Orthorhombic Cu2InSb from first principles

This crystal was modelled from Ni2InSb (Pmn21; itself made from NiGe by substitution) by replacing Ni by Cu.

Method
We optimised the atoms and lattice with plane-wave PBE in GPAW, keeping the symmetry. For comparison we relaxed it with the machine-learned potential SevenNet-0 and LDA (VASP).

Computing times, on virtual CPUs of a shared server
Method | k-points | One run
PBE (GPAW) | 9×6×6 | 2.9 min on 6 CPUs
LDA (VASP) | 9×6×6 | not given
r2SCAN (VASP) | 9×6×6 | not given
SevenNet-0 | n/a | under 1 s on 1 CPU
One run is the wall time to compute the 8-atom cell from scratch, at fixed geometry with those k-points, plus any analysis of its bands, orbitals and charges, which differs between methods.

The cell's proportions changed by 33% as it relaxed. The density of states is a broadened average over interpolated bands, and can be 20% or more from the value at the Fermi level itself.

Properties
Formation energy (eV/atom): PBE gives 0.049, SevenNet-0 gives 0.054, LDA gives 0.048
Volume per atom (Å³): PBE gives 18.95, SevenNet-0 gives 18.54, LDA gives 17.37
Bulk modulus (GPa): SevenNet-0 gives 73
Density of states within 0.4 eV of E_F (states/eV per atom): PBE gives 0.35, LDA gives 0.32

It has no band gap in PBE.

Stability
At 0 K, SevenNet-0 finds a vibration that is very soft or unstable. In PBE it is unstable against its elements.

Structure
The crystal is orthorhombic (Pmn21). Its primitive cell in JSON:
{"lattice_angstrom": [[4.26, 0.0, 0.0], [0.0, 0.0, -6.9167], [0.0, 5.1456, 0.0]], "species": ["Cu", "Cu", "Cu", "Cu", "In", "In", "Sb", "Sb"], "fractional": [[0.5, 0.2364, 0.3721], [0.0, 0.2737, 0.6342], [0.5, 0.7263, 0.1342], [0.0, 0.7636, 0.8721], [0.5, 0.0746, 0.8724], [0.0, 0.9254, 0.3724], [0.0, 0.4026, 0.1213], [0.5, 0.5974, 0.6213]]}